Relaxed structures: HfTiNiSi3

Films of HfTiNiSi3 with (010) faces were cut to different thicknesses. Each has the bulk's composition, and bare surfaces. Indices refer to the conventional cell of the ordered crystal (Amm2). The in-plane lattice was held at the bulk's, and all atoms relaxed.

HfTiNiSi3 (Amm2), relaxed in PBEsol (Quantum ESPRESSO):
{"group": "Amm2", "cell": {"a": 3.573, "b": 3.718, "c": 13.172}, "sites": [["Hf", "2a", 0, 0, 0.0991], ["Ni", "2a", 0, 0, 0.4257], ["Si", "2a", 0, 0, 0.7642], ["Si", "2b", 0.5, 0, 0.2641], ["Si", "2b", 0.5, 0, 0.5401], ["Ti", "2b", 0.5, 0, 0.9067]]}

The (010) surface of HfTiNiSi3 (Amm2), 3.7 Å film, spin-polarized, relaxed in PBEsol (Quantum ESPRESSO):
12
Lattice="3.5729 0 0 0 13.1717 0 0 0 14.8593" pbc="T T F"
Si 0 3.831 5.866
Ti 1.786 5.83 5.947
Si 1.786 12.951 6.39
Ni 0 11.76 7.05
Hf 0 1.487 7.317
Si 1.786 10.242 7.28
Hf 0 8.073 7.542
Si 1.786 3.656 7.579
Ni 0 5.174 7.809
Si 1.786 6.365 8.469
Ti 1.786 12.416 8.913
Si 0 10.417 8.994

The (010) surface of HfTiNiSi3 (Amm2), 5.6 Å film, relaxed in PBEsol (Quantum ESPRESSO):
18
Lattice="3.5729 0 0 0 13.1717 0 0 0 16.7187" pbc="T T F"
Ti 1.786 5.434 6.342
Si 1.786 0.396 6.387
Si 1.786 10.178 6.479
Si 0 3.591 6.636
Hf 0 7.971 6.649
Ni 0 11.999 6.572
Hf 0 1.285 8.359
Si 1.786 3.562 8.359
Ni 0 5.479 8.359
Si 1.786 6.997 8.359
Si 0 10.096 8.359
Ti 1.786 11.989 8.359
Si 0 3.591 10.083
Hf 0 7.971 10.07
Ni 0 11.999 10.146
Si 1.786 10.178 10.24
Si 1.786 0.396 10.332
Ti 1.786 5.434 10.376

The (010) surface of HfTiNiSi3 (Amm2), 7.4 Å film, relaxed in PBEsol (Quantum ESPRESSO):
24
Lattice="3.5729 0 0 0 13.1717 0 0 0 18.578" pbc="T T F"
Si 1.786 10.359 6.345
Ti 1.786 5.745 6.381
Hf 0 8.37 6.52
Si 1.786 12.833 6.601
Si 0 3.995 6.723
Ni 0 11.456 7.07
Ni 0 6.081 7.987
Hf 0 1.023 8.126
Si 1.786 3.126 8.084
Si 1.786 7.505 8.325
Si 0 9.884 8.721
Ti 1.786 11.826 9.034
Ti 1.786 5.24 9.544
Si 0 3.298 9.857
Si 1.786 0.919 10.253
Hf 0 7.609 10.452
Si 1.786 9.711 10.494
Ni 0 12.667 10.591
Ni 0 4.87 11.508
Si 0 10.581 11.855
Si 1.786 6.247 11.977
Hf 0 1.784 12.058
Si 1.786 3.773 12.233
Ti 1.786 12.331 12.197
